Crystal record: La4Hf3O12 (R-3)

This crystal was built from La4Ti3O12 (R-3) by replacing Ti by Hf.

How was it computed?
VASP relaxed the cell in PBEsol, with PBE PAW potentials (O, La, Hf_pv), a 520 eV cutoff, Gaussian smearing of 0.02 eV. A copy was also relaxed with the machine-learned potential SevenNet-0.

Computing times, on virtual CPUs of a shared server
Method | k-points | One run
PBEsol (VASP) | 4×4×4 | 4.2 min on 6 CPUs
SevenNet-0 | n/a | under 1 s on 1 CPU
One run is the wall time to compute the 19-atom cell from scratch, at fixed geometry with those k-points, plus any analysis of its bands, orbitals and charges, which differs between methods.

Where are the atoms?
The crystal is trigonal (R-3). Its primitive cell in POSCAR format:
La4Hf3O12
1.0
-5.7616 0 0
2.8808 -4.9897 0
2.8808 1.6632 8.801
O Hf La
12 3 4
Direct
0.8266 0.7228 0.3696
0.2657 0.543 0.3696
0.6468 0.1038 0.3696
0.1734 0.2772 0.6304
0.7343 0.457 0.6304
0.3532 0.8962 0.6304
0.1655 0.87 0.874
0.996 0.7045 0.126
0.4215 0.2915 0.126
0.8345 0.13 0.126
0.004 0.2955 0.874
0.5785 0.7085 0.874
0 0 0
0.8476 0.4238 0.2714
0.1524 0.5762 0.7286
0.2778 0.1389 0.4167
0.7222 0.8611 0.5833
0.5647 0.2824 0.8471
0.4353 0.7176 0.1529

What does the calculation predict?
Property | Method and value
Band gap (eV) | PBEsol gives 4.25
Formation energy (eV/atom) | PBEsol gives −3.640, SevenNet-0 gives −3.572
Volume per atom (Å³) | PBEsol gives 13.32, SevenNet-0 gives 13.85
Bulk modulus (GPa) | SevenNet-0 gives 138

In PBEsol the gap is direct; the valence edge is mainly O p. mBJ in the program VASP has no result, as it failed a test of convergence.

What is known of its stability?
At 0 K, SevenNet-0 finds no imaginary vibration in a supercell of 76 atoms.